Relaxed structures: RuPt

In RuPt, one Pt atom in 18 was replaced by Ni, Zn or Pd. All runs used one cell of 36 atoms, in which the atoms and the lattice relaxed.

RuPt (C2/m), relaxed in r2SCAN:
{"group": "C2/m", "cell": {"a": 4.709, "b": 2.721, "c": 9.155, "beta": 99.83}, "sites": [["Pt", "4i", 0.1227, 0.5, 0.8667], ["Ru", "4i", 0.1296, 0, 0.3875]]}

RuPt (C2/m), relaxed in PBEsol:
{"group": "C2/m", "cell": {"a": 4.69, "b": 2.709, "c": 9.084, "beta": 99.87}, "sites": [["Pt", "4i", 0.1228, 0.5, 0.8673], ["Ru", "4i", 0.1291, 0, 0.3864]]}

RuPt (C2/m), relaxed in HSE06:
{"group": "C2/m", "cell": {"a": 4.676, "b": 2.704, "c": 9.14, "beta": 99.83}, "sites": [["Pt", "4i", 0.123, 0.5, 0.8662], ["Ru", "4i", 0.1299, 0, 0.3889]]}

Ni substituting for Pt in RuPt (C2/m), 1 in 18, relaxed in r2SCAN:
36
Lattice="-8.1386 -0.0026 -0.0021 4.0715 7.0521 0 1.3538 -0.7816 -8.9854" pbc="T T T"
Pt -4.072 0.784 -7.799
Pt -1.341 0.752 -7.791
Pt 1.333 0.753 -7.789
Pt -0.003 3.136 -7.789
Pt -2.735 3.169 -7.789
Pt 2.729 3.17 -7.789
Pt -1.397 5.485 -7.789
Pt 1.393 5.487 -7.791
Ni 4.067 5.488 -7.775
Ru -5.426 1.565 -5.522
Ru -2.712 1.565 -5.52
Ru 0 1.559 -5.513
Ru -4.069 3.927 -5.523
Ru -1.361 3.92 -5.509
Ru 1.364 3.921 -5.513
Ru -2.721 6.262 -5.523
Ru 0.003 6.267 -5.52
Ru 2.723 6.263 -5.522
Ru -5.431 -0.004 -3.49
Ru -2.71 -0.002 -3.486
Ru -0.004 -0.003 -3.475
Ru -4.07 2.355 -3.49
Ru -1.357 2.352 -3.482
Ru 1.352 2.353 -3.481
Ru -2.716 4.702 -3.48
Ru -0.001 4.7 -3.482
Ru 2.715 4.706 -3.475
Pt -6.782 0.779 -1.195
Pt -4.065 0.78 -1.203
Pt -1.355 0.773 -1.171
Pt -5.423 3.133 -1.195
Pt -2.711 3.132 -1.19
Pt 0.003 3.133 -1.188
Pt -4.074 5.487 -1.168
Pt -1.353 5.483 -1.19
Pt 1.368 5.488 -1.171

Ni substituting for Pt in RuPt (C2/m), 1 in 18, relaxed in PBEsol:
36
Lattice="-8.1054 -0.0011 -0.0024 4.0536 7.0211 0 1.3482 -0.7784 -8.9182" pbc="T T T"
Pt -4.056 0.781 -7.744
Pt -1.337 0.751 -7.737
Pt 1.329 0.751 -7.735
Pt -0.003 3.122 -7.735
Pt -2.723 3.153 -7.736
Pt 2.717 3.154 -7.735
Pt -1.39 5.462 -7.736
Pt 1.384 5.463 -7.737
Ni 4.05 5.463 -7.724
Ru -5.404 1.56 -5.489
Ru -2.701 1.56 -5.487
Ru 0 1.553 -5.481
Ru -4.053 3.91 -5.49
Ru -1.357 3.904 -5.476
Ru 1.357 3.904 -5.481
Ru -2.71 6.236 -5.49
Ru 0.001 6.24 -5.487
Ru 2.71 6.237 -5.49
Ru -5.409 -0.003 -3.454
Ru -2.699 -0.002 -3.451
Ru -4.053 2.345 -3.454
Ru -0.004 -0.003 -3.441
Ru -1.352 2.342 -3.446
Ru 1.346 2.343 -3.446
Ru -2.706 4.683 -3.444
Ru -0.001 4.68 -3.446
Ru 2.704 4.686 -3.441
Pt -6.755 0.778 -1.182
Pt -4.05 0.778 -1.189
Pt -1.35 0.77 -1.159
Pt -5.402 3.121 -1.182
Pt -2.701 3.119 -1.177
Pt 0.002 3.12 -1.175
Pt -4.059 5.464 -1.156
Pt -1.349 5.46 -1.177
Pt 1.361 5.465 -1.159

Ni substituting for Pt in RuPt (C2/m), 1 in 18, relaxed in HSE06:
36
Lattice="-8.0837 -0.0052 0.0013 4.0464 7.0085 0 1.3482 -0.7784 -8.9711" pbc="T T T"
Pt -1.331 0.747 -7.772
Pt 1.328 0.749 -7.771
Pt -4.043 0.777 -7.781
Pt -2.713 3.145 -7.769
Pt 0 3.115 -7.769
Pt 2.713 3.148 -7.771
Pt -1.382 5.449 -7.769
Pt 1.386 5.451 -7.772
Ni 4.043 5.453 -7.763
Ru 0.002 1.545 -5.493
Ru -5.385 1.552 -5.498
Ru -2.691 1.552 -5.496
Ru -4.039 3.899 -5.496
Ru -1.352 3.895 -5.487
Ru 1.36 3.898 -5.493
Ru -2.699 6.22 -5.496
Ru 0.007 6.227 -5.496
Ru 2.709 6.223 -5.495
Ru -5.395 -0.007 -3.495
Ru -2.689 -0.005 -3.491
Ru 0 -0.004 -3.481
Ru -4.04 2.339 -3.495
Ru -1.343 2.338 -3.49
Ru 1.344 2.339 -3.49
Ru -2.694 4.67 -3.484
Ru 0.001 4.667 -3.49
Ru 2.701 4.675 -3.481
Pt -6.734 0.771 -1.194
Pt -4.036 0.772 -1.203
Pt -1.344 0.768 -1.173
Pt -5.384 3.11 -1.194
Pt -2.689 3.11 -1.188
Pt 0.005 3.112 -1.189
Pt -4.042 5.449 -1.168
Pt -1.34 5.447 -1.188
Pt 1.361 5.452 -1.173

Zn substituting for Pt in RuPt (C2/m), 1 in 18, relaxed in r2SCAN:
36
Lattice="-8.1535 -0.0019 -0.0023 4.0784 7.0639 0 1.3562 -0.783 -8.9969" pbc="T T T"
Zn 4.075 5.496 -7.853
Pt -4.079 0.785 -7.803
Pt -1.344 0.756 -7.799
Pt 1.338 0.757 -7.799
Pt -0.002 3.141 -7.796
Pt -2.738 3.171 -7.8
Pt 2.732 3.172 -7.799
Pt -1.396 5.495 -7.8
Pt 1.392 5.495 -7.799
Ru -5.436 1.569 -5.523
Ru -2.721 1.568 -5.526
Ru 0.003 1.555 -5.524
Ru -4.08 3.907 -5.508
Ru -1.372 3.932 -5.523
Ru 1.374 3.929 -5.524
Ru -2.704 6.289 -5.508
Ru 0.001 6.282 -5.526
Ru 2.704 6.287 -5.506
Ru -5.438 -0.007 -3.483
Ru -2.717 -0.001 -3.483
Ru -0.003 -0.002 -3.475
Ru -4.072 2.358 -3.483
Ru -1.356 2.364 -3.497
Ru 1.348 2.361 -3.485
Ru -2.715 4.707 -3.488
Ru -0.006 4.702 -3.497
Ru 2.719 4.713 -3.475
Pt -6.794 0.782 -1.191
Pt -4.075 0.783 -1.196
Pt -1.358 0.785 -1.188
Pt -5.434 3.138 -1.191
Pt -2.716 3.136 -1.186
Pt 0.002 3.138 -1.19
Pt -4.074 5.492 -1.187
Pt -1.355 5.493 -1.186
Pt 1.36 5.493 -1.188

Zn substituting for Pt in RuPt (C2/m), 1 in 18, relaxed in PBEsol:
36
Lattice="-8.1199 0 -0.0019 4.0599 7.032 0 1.3512 -0.7801 -8.9301" pbc="T T T"
Zn 4.057 5.471 -7.79
Pt -4.063 0.783 -7.749
Pt -1.339 0.756 -7.745
Pt 1.333 0.756 -7.746
Pt -0.003 3.127 -7.744
Pt -2.725 3.155 -7.747
Pt 2.719 3.155 -7.746
Pt -1.388 5.471 -7.747
Pt 1.383 5.47 -7.745
Ru -5.414 1.563 -5.493
Ru -2.71 1.562 -5.495
Ru 0.002 1.55 -5.492
Ru -4.063 3.893 -5.475
Ru -1.365 3.914 -5.489
Ru 1.365 3.911 -5.492
Ru -2.696 6.26 -5.475
Ru -0.001 6.254 -5.495
Ru 2.693 6.258 -5.474
Ru -1.351 2.351 -3.459
Ru -2.706 4.688 -3.451
Ru -0.005 4.683 -3.459
Ru -5.415 -0.005 -3.449
Ru -2.707 0 -3.448
Ru -0.003 -0.003 -3.441
Ru -4.056 2.348 -3.449
Ru 1.344 2.35 -3.45
Ru 2.708 4.692 -3.441
Pt -6.766 0.78 -1.179
Pt -4.058 0.78 -1.182
Pt -1.353 0.781 -1.176
Pt -5.412 3.126 -1.179
Pt -2.705 3.123 -1.174
Pt 0.001 3.125 -1.177
Pt -4.059 5.469 -1.174
Pt -1.351 5.469 -1.174
Pt 1.354 5.469 -1.176

Zn substituting for Pt in RuPt (C2/m), 1 in 18, relaxed in HSE06:
36
Lattice="-8.1036 -0.0037 0.0006 4.055 7.0235 0 1.3509 -0.7799 -8.9784" pbc="T T T"
Pt -4.052 0.779 -7.778
Pt -1.333 0.751 -7.779
Pt 1.333 0.754 -7.779
Pt -2.717 3.148 -7.782
Pt 0.001 3.121 -7.773
Pt 2.717 3.151 -7.779
Pt -1.381 5.461 -7.782
Pt 1.386 5.462 -7.779
Zn 4.054 5.463 -7.842
Ru 0.01 1.53 -5.503
Ru -5.403 1.558 -5.483
Ru -2.705 1.554 -5.492
Ru -4.056 3.867 -5.482
Ru -1.374 3.915 -5.51
Ru 1.383 3.909 -5.503
Ru 0.005 6.248 -5.492
Ru -2.673 6.261 -5.482
Ru 2.68 6.257 -5.479
Ru -5.408 -0.02 -3.479
Ru -2.691 -0.007 -3.482
Ru -0.003 -0.001 -3.48
Ru -4.038 2.353 -3.479
Ru -1.343 2.355 -3.51
Ru 1.333 2.352 -3.491
Ru -2.69 4.675 -3.498
Ru -0.008 4.668 -3.51
Ru 2.703 4.685 -3.48
Pt -6.752 0.776 -1.188
Pt -4.049 0.777 -1.196
Pt -1.349 0.782 -1.189
Pt -5.4 3.118 -1.188
Pt -2.699 3.117 -1.183
Pt 0.004 3.119 -1.19
Pt -4.046 5.458 -1.19
Pt -1.346 5.461 -1.183
Pt 1.352 5.46 -1.189

Pd substituting for Pt in RuPt (C2/m), 1 in 18, relaxed in r2SCAN:
36
Lattice="-8.1561 -0.0025 -0.0018 4.0802 7.0671 0 1.3572 -0.7836 -9.0129" pbc="T T T"
Pt -4.082 0.786 -7.814
Pt -1.361 0.783 -7.811
Pt 1.354 0.784 -7.811
Pt -2.724 3.146 -7.812
Pt -0.003 3.142 -7.811
Pt 2.718 3.147 -7.811
Pt -1.366 5.498 -7.812
Pt 1.362 5.498 -7.811
Pd 4.076 5.499 -7.822
Ru -5.437 1.569 -5.524
Ru -2.718 1.569 -5.524
Ru 0.001 1.56 -5.527
Ru -4.077 3.917 -5.518
Ru -1.367 3.93 -5.527
Ru 1.369 3.93 -5.527
Ru -2.711 6.284 -5.518
Ru 0.002 6.28 -5.524
Ru 2.715 6.285 -5.517
Ru -5.442 -0.003 -3.493
Ru -2.719 -0.001 -3.493
Ru -0.001 0.001 -3.49
Ru -4.079 2.358 -3.493
Ru -1.359 2.359 -3.497
Ru 1.355 2.359 -3.493
Ru -2.718 4.71 -3.494
Ru -0.002 4.709 -3.497
Ru 2.718 4.712 -3.49
Pt -6.796 0.781 -1.199
Pt -4.073 0.781 -1.2
Pt -1.357 0.784 -1.201
Pt -5.435 3.14 -1.199
Pt -2.715 3.138 -1.199
Pt 0.003 3.139 -1.2
Pt -4.074 5.493 -1.201
Pt -1.355 5.494 -1.199
Pt 1.362 5.495 -1.201

Pd substituting for Pt in RuPt (C2/m), 1 in 18, relaxed in PBEsol:
36
Lattice="-8.1223 -0.0012 -0.0024 4.0622 7.036 0 1.3509 -0.78 -8.9429" pbc="T T T"
Pt -4.065 0.783 -7.759
Pt -1.355 0.78 -7.756
Pt 1.348 0.78 -7.756
Pt -2.713 3.133 -7.757
Pt -0.003 3.129 -7.756
Pt 2.706 3.133 -7.756
Pt -1.361 5.474 -7.757
Pt 1.355 5.474 -7.756
Pd 4.058 5.475 -7.767
Ru -5.415 1.563 -5.491
Ru -2.708 1.563 -5.492
Ru 0 1.556 -5.493
Ru -4.061 3.902 -5.486
Ru -1.36 3.912 -5.493
Ru 1.361 3.912 -5.493
Ru -2.702 6.256 -5.486
Ru 0 6.254 -5.492
Ru 2.703 6.257 -5.485
Ru -5.419 -0.001 -3.457
Ru -2.708 0 -3.457
Ru -0.002 0.001 -3.454
Ru -4.062 2.348 -3.457
Ru -1.354 2.348 -3.459
Ru 1.349 2.348 -3.456
Ru -2.709 4.691 -3.458
Ru -0.002 4.69 -3.459
Ru 2.706 4.692 -3.454
Pt -6.769 0.779 -1.186
Pt -4.058 0.779 -1.187
Pt -1.353 0.781 -1.186
Pt -5.413 3.127 -1.186
Pt -2.705 3.125 -1.185
Pt 0.002 3.126 -1.186
Pt -4.059 5.471 -1.187
Pt -1.351 5.471 -1.185
Pt 1.355 5.471 -1.186

Pd substituting for Pt in RuPt (C2/m), 1 in 18, relaxed in HSE06:
36
Lattice="-8.1004 -0.0055 0.0021 4.055 7.0235 0 1.3519 -0.7805 -9.0001" pbc="T T T"
Pt -4.052 0.779 -7.796
Pt -1.35 0.777 -7.794
Pt 1.347 0.779 -7.796
Pt -2.702 3.123 -7.794
Pt 0 3.121 -7.794
Pt 2.702 3.126 -7.796
Pt -1.352 5.461 -7.794
Pt 1.355 5.463 -7.794
Pd 4.052 5.465 -7.806
Ru 0.003 1.542 -5.508
Ru -5.398 1.556 -5.499
Ru -2.695 1.557 -5.5
Ru -4.046 3.887 -5.493
Ru -1.36 3.907 -5.508
Ru 1.37 3.909 -5.508
Ru -2.686 6.243 -5.493
Ru 0.008 6.238 -5.5
Ru 2.698 6.246 -5.492
Ru -5.406 -0.009 -3.497
Ru -2.696 -0.004 -3.497
Ru 0.002 0.004 -3.497
Ru -4.047 2.345 -3.497
Ru -1.346 2.343 -3.507
Ru 1.348 2.343 -3.505
Ru -2.692 4.676 -3.5
Ru 0.001 4.676 -3.507
Ru 2.701 4.678 -3.497
Pt -6.747 0.772 -1.197
Pt -4.043 0.773 -1.201
Pt -1.345 0.777 -1.202
Pt -5.394 3.116 -1.197
Pt -2.693 3.116 -1.199
Pt 0.006 3.118 -1.202
Pt -4.042 5.455 -1.2
Pt -1.342 5.457 -1.199
Pt 1.358 5.459 -1.202
